IrMn7 (Fm-3m)

IrMn7 was modelled from IrNi7 (Fm-3m) by replacing Ni by Mn.

How was it computed?
GPAW relaxed the cell in PBEsol, with GPAW's PBE PAW data sets, plane waves to 600 eV, Gaussian smearing of 0.1 eV. That geometry also served for all-electron WC (FLEUR). A copy was also relaxed with the machine-learned potential MACE-MPA-0 and optB88-vdW (VASP).

Computing times, on virtual CPUs of a shared AMD EPYC server
Method | k-points | One run
PBEsol (GPAW) | 9×9×9 | 2.1 min on 8 CPUs
optB88-vdW (VASP) | 9×9×9 | not given
WC (FLEUR) | 9×9×9 | not given
r2SCAN (VASP) | 9×9×9 | not given
OFR2 (VASP) | 9×9×9 | not given
MACE-MPA-0 | n/a | under 1 s on 1 CPU
PBEsol+DMFT (w2dynamics) | 14×14×14 | not given
One run is the wall time to compute the 8-atom cell from scratch, at fixed geometry with those k-points, plus any analysis of its bands, orbitals and charges, which differs between methods. DMFT's k-points and times are for primitive cells, which can have fewer atoms, and one run covers its bands and all the iterations of its loop.

The formation energy's elemental references include antiferromagnetic fcc Mn. The density of states is a broadened average over interpolated bands, and can be 20% or more from the value at the Fermi level itself. The spins were started parallel, and another order may lie lower.

Where are the atoms?
The crystal is cubic (Fm-3m). Its primitive cell in POSCAR format:
IrMn7
1.0
3.5397 2.503 2.503
3.5397 2.503 -2.503
0 5.0059 0
Mn Ir
7 1
Direct
0 0 0
0.5 0 0
0.5 0 0.5
0 0.5 0.5
0 0.5 0
0.5 0.5 0
0 0 0.5
0.5 0.5 0.5

What is known of its stability?
At 0 K, MACE-MPA-0 finds it unstable, with imaginary vibration at the zone centre (down to 63i cm⁻¹).

What does the calculation predict?
Property | Method and value
Formation energy (eV/atom) | MACE-MPA-0 gives −0.084, optB88-vdW gives −0.013
Spin moment per atom (μB) | optB88-vdW gives 0.24, WC gives 0.00
Volume per atom (Å³) | MACE-MPA-0 gives 11.80, optB88-vdW gives 11.27
Bulk modulus (GPa) | MACE-MPA-0 gives 144
Density of states at E_F (states/eV per atom) | optB88-vdW gives 1.55, WC gives 1.54

Dynamical mean-field theory (PBEsol+DMFT in w2dynamics; U = 6 eV and J = 0.76 eV on Mn d) describes the paramagnet at 600 K. Such results depend on U and J. The paramagnet is a Fermi liquid. It has a mass enhancement of 2.1 and unscreened d moments of up to 0.9 μB.